Crystal record: EuCoGa4 (Cmcm)

The starting structure is that of ErNiGa4 (Cmcm), with Er replaced by Eu, and Ni replaced by Co.

VASP relaxed the atoms and the lattice in PBE+U, with PBE PAW potentials (Co, Ga_d, Eu), a 520 eV cutoff, Gaussian smearing of 0.1 eV, U = 6 eV on Eu f and 7×7×4 k-points along the computed cell's own vectors. The spins are collinear and spin–orbit coupling is left out, so no moment has an orbital part. An atom's moment is the part within a sphere round it, so the atoms' moments needn't add up to the cell's. In a test, a search of spin orders like the one below ended with antiparallel spins for three in four known antiferromagnets, and with parallel ones for seven in eight ferromagnets.

Computing times, on virtual CPUs of a shared server
Method | k-points | Work | Runs | Total CPU time
PBE+U (VASP) | 7×7×4 | 1 cell of 12 atoms, relaxed | 6 | 38 h
A total includes any relaxation, mostly from another method's geometry, and further runs for band edges, spin states, other properties or references, whose cells and meshes can differ.

The PBE+U formation energy is against the pure elements, each relaxed by the same method, and has no fitted corrections. In a test on known compounds, such values lay typically 0.05 eV per atom from measured enthalpies, and over 0.18 in one case of ten. It doesn't show whether the crystal is stable against other compounds.

The crystal is orthorhombic (Cmcm). Its 12-atom cell in fractional coordinates:
a, b, c = 8.336, 8.336, 6.616 Å; α, β, γ = 90°, 90°, 151.12°
Co 0.223 0.777 0.75
Co 0.777 0.223 0.25
Ga 0.5 0.5 0
Ga 0.5 0.5 0.5
Ga 0.0778 0.9222 0.75
Ga 0.9222 0.0778 0.25
Ga 0.6926 0.3074 0.9476
Ga 0.3074 0.6926 0.0524
Ga 0.6926 0.3074 0.5524
Ga 0.3074 0.6926 0.4476
Eu 0.8833 0.1167 0.75
Eu 0.1167 0.8833 0.25

Spin moments in μB, in the same order of atoms:
PBE+U: −0.01 −0.01 0.00 0.00 0.00 0.00 0.00 0.00 0.00 0.00 6.68 6.68

Net spin moment of the 12-atom cell: PBE+U gives 14.17 μB
Formation energy: PBE+U gives −0.366 eV/atom
Volume: PBE+U gives 18.50 Å³ per atom

In PBE+U the state given has parallel spins, and no gap or one of under 0.1 eV. Its spins started with sizes of 2.5 μB on Co and 7 μB on Eu. The crystal was first relaxed from a start with the spin of Eu opposed to those of the 3d metals, and two other patterns of signs were then tried at that geometry. The first state is the one given. The nearest other had antiparallel spins that cancel, and lay within 1 meV per atom of Eu of it, above or below. So small a difference leaves the true order open. The relaxation kept the symmetry of the atoms and their starting spins. Any distortions of under 0.02 Å were then averaged out.